Relaxed structures: TaS2

In TaS2, one Ta atom in 8 (site 1 of 2) was replaced by Cu or Au. All runs used one cell of 24 atoms, in which the atoms and the lattice relaxed.

Cu substituting for Ta (site 1 of 2) in TaS2 (R3m), 1 in 8, relaxed in r2SCAN+rVV10:
24
Lattice="-3.3748 -5.8414 -0.0079 -6.7499 0.0002 0.0008 3.3765 1.9277 -11.8909" pbc="T T T"
Cu 0.037 -3.749 -11.88
Ta -5.08 -1.098 -11.868
Ta -1.709 -1.1 -11.835
S -3.376 0.075 -10.553
S -5.003 -2.906 -10.401
S -1.736 -2.909 -10.404
S 0 0.005 -10.4
S -3.38 -1.964 -7.508
S -0.004 -1.98 -7.444
S -1.703 0.958 -7.439
S 1.693 0.957 -7.439
Ta -5.007 -2.912 -5.924
Ta -1.752 -2.911 -5.926
Ta -3.379 -0.088 -5.918
Ta -0.006 -0.02 -5.914
S -8.429 -4.886 -4.406
S -5.081 -4.886 -4.406
S -6.755 -1.99 -4.408
S -3.379 -1.97 -4.34
S -6.749 -3.876 -1.521
S -3.38 -3.851 -1.496
S -5.063 -0.966 -1.468
S -1.655 -0.946 -1.421
Ta -3.398 -0.112 -0.126

Cu substituting for Ta (site 1 of 2) in TaS2 (R3m), 1 in 8, relaxed in rVV10:
24
Lattice="-3.4162 -5.914 -0.0063 -6.8334 0.0006 0.0005 3.4177 1.9548 -11.9143" pbc="T T T"
Cu 0.079 -3.728 -11.891
Ta -5.169 -1.133 -11.902
Ta -1.755 -1.133 -11.817
S -3.415 0.094 -10.577
S -5.039 -2.929 -10.385
S -1.768 -2.933 -10.377
S 0.004 0.014 -10.406
S -3.427 -1.99 -7.53
S -0.007 -2.006 -7.481
S -1.726 0.964 -7.479
S 1.707 0.961 -7.477
Ta -5.086 -2.963 -5.935
Ta -1.764 -2.961 -5.94
Ta -3.424 -0.075 -5.93
Ta -0.012 -0.022 -5.926
S -8.542 -4.951 -4.392
S -5.145 -4.954 -4.389
S -6.844 -2.015 -4.397
S -3.423 -1.997 -4.344
S -6.824 -3.921 -1.536
S -3.423 -3.87 -1.532
S -5.101 -0.991 -1.528
S -1.647 -0.941 -1.408
Ta -3.465 -0.135 -0.155

Au substituting for Ta (site 1 of 2) in TaS2 (R3m), 1 in 8, relaxed in r2SCAN+rVV10:
24
Lattice="-3.3577 -5.9042 0.0465 -6.7168 0.0009 -0.0013 3.3541 2.0782 -11.9839" pbc="T T T"
Ta -3.305 -3.822 -11.925
Au -0.242 -3.806 -11.926
Ta -4.981 -0.826 -11.875
S -5.178 -2.881 -10.562
S -0.014 0.133 -10.462
S -1.801 -2.775 -10.365
S -3.38 -0.151 -10.349
S 0.022 -1.915 -7.509
S -1.64 1.039 -7.476
S 1.683 1.04 -7.478
S -3.338 -1.942 -7.447
Ta -3.338 0.062 -5.956
Ta -5.077 -2.869 -5.924
Ta -1.597 -2.869 -5.921
Ta 0.021 -0.011 -5.939
S -8.385 -4.843 -4.394
S -5.004 -4.843 -4.391
S -6.694 -1.895 -4.351
S -3.34 -1.901 -4.425
S -3.373 -3.649 -1.584
S -6.727 -3.957 -1.457
S -1.786 -1.036 -1.538
S -5.178 -0.934 -1.345
Ta -4.975 -2.999 -0.044

Au substituting for Ta (site 1 of 2) in TaS2 (R3m), 1 in 8, relaxed in rVV10:
24
Lattice="-3.4122 -5.962 0.0327 -6.8251 0.0004 -0.0049 3.4019 2.0743 -11.9788" pbc="T T T"
Ta -3.358 -3.882 -11.936
Au -0.305 -3.874 -11.93
Ta -5.035 -0.841 -11.856
S -5.258 -2.922 -10.564
S -0.026 0.099 -10.445
S -1.892 -2.796 -10.327
S -3.436 -0.148 -10.324
S -3.389 -1.967 -7.474
S 0.023 -1.943 -7.525
S -1.664 1.038 -7.5
S 1.715 1.038 -7.503
Ta -3.39 0.058 -5.96
Ta -5.146 -2.918 -5.934
Ta -1.631 -2.92 -5.929
Ta 0.026 -0.004 -5.941
S -8.516 -4.91 -4.384
S -5.085 -4.91 -4.38
S -6.801 -1.928 -4.35
S -3.394 -1.933 -4.414
S -3.423 -3.722 -1.611
S -1.871 -1.074 -1.588
S -6.838 -3.981 -1.485
S -5.248 -0.953 -1.358
Ta -5.024 -3.039 -0.076
